Relaxed structures: RuRhCoAl3

Films of RuRhCoAl3 with (11-20) faces were cut to different thicknesses. Each has the bulk's composition, and bare surfaces. The in-plane lattice was held at the bulk's, and all atoms relaxed.

RuRhCoAl3 (P3m1), relaxed in r2SCAN:
{"group": "P3m1", "cell": {"a": 4.145, "c": 5.084}, "sites": [["Al", "1a", 0, 0, 0.9965], ["Al", "1b", "1/3", "2/3", 0.6629], ["Al", "1c", "2/3", "1/3", 0.3395], ["Co", "1a", 0, 0, 0.4981], ["Rh", "1b", "1/3", "2/3", 0.1725], ["Ru", "1c", "2/3", "1/3", 0.8305]]}

RuRhCoAl3 (P3m1), relaxed in PBEsol:
{"group": "P3m1", "cell": {"a": 4.139, "c": 5.075}, "sites": [["Al", "1a", 0, 0, 0.9969], ["Al", "1b", "1/3", "2/3", 0.6623], ["Al", "1c", "2/3", "1/3", 0.3399], ["Co", "1a", 0, 0, 0.4981], ["Rh", "1b", "1/3", "2/3", 0.1714], ["Ru", "1c", "2/3", "1/3", 0.8314]]}

The (11-20) surface of RuRhCoAl3 (P3m1), 4.1 Å film, spin-polarized, relaxed in r2SCAN:
12
Lattice="5.084 0 0 0 7.1794 0 0 0 15.0694" pbc="T T F"
Al 1.52 1.143 6.165
Al 3.637 6.013 6.229
Al 5.035 3.604 6.438
Rh 4.042 1.288 6.604
Co 2.458 3.595 6.625
Ru 1.103 5.895 6.695
Co 2.458 0.005 8.444
Ru 1.103 2.306 8.374
Rh 4.042 4.877 8.465
Al 5.035 0.015 8.632
Al 3.637 2.423 8.841
Al 1.52 4.733 8.905

The (11-20) surface of RuRhCoAl3 (P3m1), 4.1 Å film, spin-polarized, relaxed in PBEsol:
12
Lattice="5.0748 0 0 0 7.1685 0 0 0 15.0694" pbc="T T F"
Al 1.652 1.208 6.23
Al 3.537 5.935 6.401
Rh 4.174 1.22 6.503
Al 4.97 3.606 6.467
Co 2.401 3.605 6.696
Ru 1.029 5.93 6.656
Co 2.401 0.021 8.374
Ru 1.029 2.346 8.414
Al 4.97 0.022 8.602
Rh 4.174 4.804 8.566
Al 3.537 2.351 8.668
Al 1.652 4.792 8.839

The (11-20) surface of RuRhCoAl3 (P3m1), 6.2 Å film, relaxed in r2SCAN:
18
Lattice="5.084 0 0 0 7.1794 0 0 0 17.1388" pbc="T T F"
Al 1.686 1.216 6.502
Rh 4.188 1.2 6.549
Al 0.016 3.589 6.465
Ru 0.882 5.977 6.512
Al 3.391 5.96 6.477
Co 2.55 3.597 6.62
Ru 0.856 2.402 8.569
Al 3.364 2.38 8.569
Al 1.702 4.816 8.569
Rh 4.22 4.789 8.569
Al 0.023 7.165 8.569
Co 2.538 7.164 8.569
Co 2.55 3.597 10.518
Al 1.686 1.216 10.637
Rh 4.188 1.2 10.59
Ru 0.882 5.977 10.627
Al 0.016 3.589 10.674
Al 3.391 5.96 10.662

The (11-20) surface of RuRhCoAl3 (P3m1), 6.2 Å film, relaxed in PBEsol:
18
Lattice="5.0748 0 0 0 7.1685 0 0 0 17.1388" pbc="T T F"
Al 1.687 1.216 6.496
Al 0.01 3.581 6.455
Ru 0.878 5.967 6.517
Al 3.386 5.951 6.47
Rh 4.189 1.195 6.554
Co 2.541 3.597 6.629
Ru 0.851 2.4 8.569
Al 3.358 2.372 8.569
Al 1.703 4.811 8.569
Rh 4.22 4.781 8.569
Al 0.018 7.156 8.569
Co 2.53 7.152 8.569
Co 2.541 3.597 10.509
Al 1.687 1.216 10.643
Rh 4.189 1.195 10.584
Ru 0.878 5.967 10.622
Al 0.01 3.581 10.684
Al 3.386 5.951 10.668

The (11-20) surface of RuRhCoAl3 (P3m1), 8.3 Å film, relaxed in r2SCAN:
24
Lattice="5.084 0 0 0 7.1794 0 0 0 19.2082" pbc="T T F"
Al 1.692 1.217 6.494
Rh 4.195 1.207 6.528
Al 0.006 3.591 6.468
Ru 0.884 5.971 6.516
Al 3.395 5.959 6.484
Co 2.545 3.6 6.599
Al 0.019 7.173 8.533
Ru 0.861 2.4 8.584
Al 3.362 2.388 8.552
Al 1.707 4.797 8.563
Rh 4.21 4.782 8.608
Co 2.545 7.171 8.592
Al 1.707 1.207 10.645
Rh 4.21 1.193 10.6
Co 2.545 3.582 10.616
Ru 0.861 5.99 10.624
Al 0.019 3.584 10.676
Al 3.362 5.977 10.656
Co 2.545 0.01 12.609
Al 0.006 0.001 12.74
Ru 0.884 2.381 12.692
Al 3.395 2.369 12.724
Al 1.692 4.807 12.714
Rh 4.195 4.796 12.68

The (11-20) surface of RuRhCoAl3 (P3m1), 8.3 Å film, relaxed in PBEsol:
24
Lattice="5.0748 0 0 0 7.1685 0 0 0 19.2082" pbc="T T F"
Al 5.065 3.583 6.445
Al 1.693 1.213 6.476
Rh 4.194 1.199 6.543
Ru 0.885 5.956 6.533
Al 3.395 5.95 6.469
Co 2.528 3.603 6.615
Al 0.018 7.163 8.546
Ru 0.855 2.4 8.571
Al 3.356 2.383 8.563
Al 1.708 4.793 8.585
Rh 4.21 4.776 8.604
Co 2.541 7.16 8.591
Al 1.708 1.209 10.623
Rh 4.21 1.192 10.605
Co 2.541 3.576 10.617
Ru 0.855 5.984 10.637
Al 3.356 5.967 10.645
Al 0.018 3.579 10.662
Co 2.528 0.018 12.593
Ru 0.885 2.372 12.676
Al 3.395 2.366 12.739
Al 1.693 4.798 12.732
Rh 4.194 4.784 12.665
Al 5.065 7.167 12.763
